Crystal record: Tm3Fe7C2 (P63/mmc)

The starting structure is that of Tm3Ni7B2 (P63/mmc), with Ni replaced by Fe, and B replaced by C.

Method
VASP relaxed the atoms and the lattice in PBE, with PBE PAW potentials (C, Fe_pv, Tm_3), a 520 eV cutoff, Gaussian smearing of 0.1 eV and 6×6×2 k-points along the computed cell's own vectors. The spins are collinear and spin–orbit coupling is left out, so no moment has an orbital part. An atom's moment is the part within a sphere round it, so the atoms' moments needn't add up to the cell's. In a test, such moments on V to Ni lay typically 0.2 to 0.4 μB from measured ordered moments. In a test, a search of spin orders like the one below ended with antiparallel spins for three in four known antiferromagnets, and with parallel ones for seven in eight ferromagnets.

Computing times, on virtual CPUs of a shared Intel Xeon server
Method | k-points | Work | Runs | Total CPU time
PBE (VASP) | 6×6×2 | 1 cell of 24 atoms, relaxed | 4 | 6.9 h
A total includes any relaxation, mostly from another method's geometry, and further runs for band edges, spin states, other properties or references, whose cells and meshes can differ.

The 4f electrons of Tm are frozen in the core, as in Tm³⁺, so no computed moment includes theirs. By Hund's rules the free ion has 7 μB, from spin and orbit together, and a crystal's field can lower that. The PBE formation energy is against the pure elements, each relaxed by the same method, and has no fitted corrections. In a test on known compounds, such values lay typically 0.05 eV per atom from measured enthalpies, and over 0.18 in one case of ten. It doesn't show whether the crystal is stable against other compounds.

Structure
The crystal is hexagonal, P63/mmc (No. 194), with a = 5.102 Å, c = 13.857 Å. These and the sites are of the conventional cell, and the computed one has 24 atoms.

Element | Site | Position | Spin moment in PBE, without the 4f electrons of Tm (μB)
C | 2c | 1/3, 2/3, 1/4 | −0.06
C | 2b | 0, 0, 1/4 | −0.09
Fe | 2a | 0, 0, 0 | 2.22
Fe | 12k | 0.1661, 0.3321, 0.1527 | 1.48
Tm | 4f | 2/3, 1/3, 0.0326 | −0.41
Tm | 2d | 2/3, 1/3, 1/4 | −0.32

Results
Property | Method and value
Net spin moment of the 24-atom cell, without the 4f electrons of Tm | PBE gives 19.70 μB
Formation energy | PBE gives −0.159 eV/atom
Volume | PBE gives 13.02 Å³ per atom

In PBE the state given has antiparallel spins that don't cancel, and no gap or one of under 0.1 eV. Its spins started with sizes of 3 μB on Fe. The crystal was first relaxed from a start with parallel spins, and two other patterns of signs were then tried at that geometry. The first state is the one given. The nearest other had antiparallel spins that cancel, and lay 7 meV per atom of Fe above it. So small a difference leaves the true order open. The relaxation kept the symmetry of the atoms and their starting spins. Any distortions of under 0.02 Å were then averaged out.